Relaxed structures: CeRu2Si2

Biaxial strain was applied to CeRu2Si2 in the (001) plane. Positive strain is tensile. The atoms and the rest of the lattice relaxed, so that the only stress is the imposed one.

CeRu2Si2 (I4/mmm), relaxed in PBEsol (VASP):
{"group": "I4/mmm", "cell": {"a": 4.154, "c": 9.593}, "sites": [["Ce", "2a", 0, 0, 0], ["Ru", "4d", 0, 0.5, 0.25], ["Si", "4e", 0, 0, 0.3688]]}

CeRu2Si2 (I4/mmm), relaxed in PBE (GPAW):
{"group": "I4/mmm", "cell": {"a": 4.199, "c": 9.744}, "sites": [["Ce", "2a", 0, 0, 0], ["Ru", "4d", 0, 0.5, 0.25], ["Si", "4e", 0, 0, 0.3684]]}

CeRu2Si2 (I4/mmm), relaxed in r2SCAN (VASP):
{"group": "I4/mmm", "cell": {"a": 4.189, "c": 9.647}, "sites": [["Ce", "2a", 0, 0, 0], ["Ru", "4d", 0, 0.5, 0.25], ["Si", "4e", 0, 0, 0.3667]]}

CeRu2Si2 (I4/mmm), -0.5% biaxial strain in the (001) plane, relaxed in PBEsol (VASP):
{"group": "I4/mmm", "cell": {"a": 4.134, "c": 9.633}, "sites": [["Ce", "2a", 0, 0, 0], ["Ru", "4d", 0, 0.5, 0.25], ["Si", "4e", 0, 0, 0.3693]]}

CeRu2Si2 (I4/mmm), -0.5% biaxial strain in the (001) plane, relaxed in PBE (GPAW):
{"group": "I4/mmm", "cell": {"a": 4.178, "c": 9.786}, "sites": [["Ce", "2a", 0, 0, 0], ["Ru", "4d", 0, 0.5, 0.25], ["Si", "4e", 0, 0, 0.3689]]}

CeRu2Si2 (I4/mmm), -0.5% biaxial strain in the (001) plane, relaxed in r2SCAN (VASP):
{"group": "I4/mmm", "cell": {"a": 4.168, "c": 9.683}, "sites": [["Ce", "2a", 0, 0, 0], ["Ru", "4d", 0, 0.5, 0.25], ["Si", "4e", 0, 0, 0.3672]]}

CeRu2Si2 (I4/mmm), -1% biaxial strain in the (001) plane, relaxed in PBEsol (VASP):
{"group": "I4/mmm", "cell": {"a": 4.113, "c": 9.676}, "sites": [["Ce", "2a", 0, 0, 0], ["Ru", "4d", 0, 0.5, 0.25], ["Si", "4e", 0, 0, 0.3699]]}

CeRu2Si2 (I4/mmm), -1% biaxial strain in the (001) plane, relaxed in PBE (GPAW):
{"group": "I4/mmm", "cell": {"a": 4.157, "c": 9.83}, "sites": [["Ce", "2a", 0, 0, 0], ["Ru", "4d", 0, 0.5, 0.25], ["Si", "4e", 0, 0, 0.3695]]}

CeRu2Si2 (I4/mmm), -1% biaxial strain in the (001) plane, relaxed in r2SCAN (VASP):
{"group": "I4/mmm", "cell": {"a": 4.147, "c": 9.721}, "sites": [["Ce", "2a", 0, 0, 0], ["Ru", "4d", 0, 0.5, 0.25], ["Si", "4e", 0, 0, 0.3676]]}

CeRu2Si2 (I4/mmm), -1.5% biaxial strain in the (001) plane, relaxed in PBEsol (VASP):
{"group": "I4/mmm", "cell": {"a": 4.092, "c": 9.723}, "sites": [["Ce", "2a", 0, 0, 0], ["Ru", "4d", 0, 0.5, 0.25], ["Si", "4e", 0, 0, 0.3705]]}

CeRu2Si2 (I4/mmm), -1.5% biaxial strain in the (001) plane, relaxed in PBE (GPAW):
{"group": "I4/mmm", "cell": {"a": 4.136, "c": 9.877}, "sites": [["Ce", "2a", 0, 0, 0], ["Ru", "4d", 0, 0.5, 0.25], ["Si", "4e", 0, 0, 0.3701]]}

CeRu2Si2 (I4/mmm), -1.5% biaxial strain in the (001) plane, relaxed in r2SCAN (VASP):
{"group": "I4/mmm", "cell": {"a": 4.126, "c": 9.763}, "sites": [["Ce", "2a", 0, 0, 0], ["Ru", "4d", 0, 0.5, 0.25], ["Si", "4e", 0, 0, 0.3681]]}

CeRu2Si2 (I4/mmm), -1.5% biaxial strain in the (001) plane, other dimensions held, relaxed in PBEsol (VASP):
{"group": "I4/mmm", "cell": {"a": 4.092, "c": 9.592}, "sites": [["Ce", "2a", 0, 0, 0], ["Ru", "4d", 0, 0.5, 0.25], ["Si", "4e", 0, 0, 0.3708]]}

CeRu2Si2 (I4/mmm), -1.5% biaxial strain in the (001) plane, other dimensions held, relaxed in PBE (GPAW):
{"group": "I4/mmm", "cell": {"a": 4.136, "c": 9.744}, "sites": [["Ce", "2a", 0, 0, 0], ["Ru", "4d", 0, 0.5, 0.25], ["Si", "4e", 0, 0, 0.3706]]}

CeRu2Si2 (I4/mmm), -1.5% biaxial strain in the (001) plane, other dimensions held, relaxed in r2SCAN (VASP):
{"group": "I4/mmm", "cell": {"a": 4.126, "c": 9.647}, "sites": [["Ce", "2a", 0, 0, 0], ["Ru", "4d", 0, 0.5, 0.25], ["Si", "4e", 0, 0, 0.3687]]}
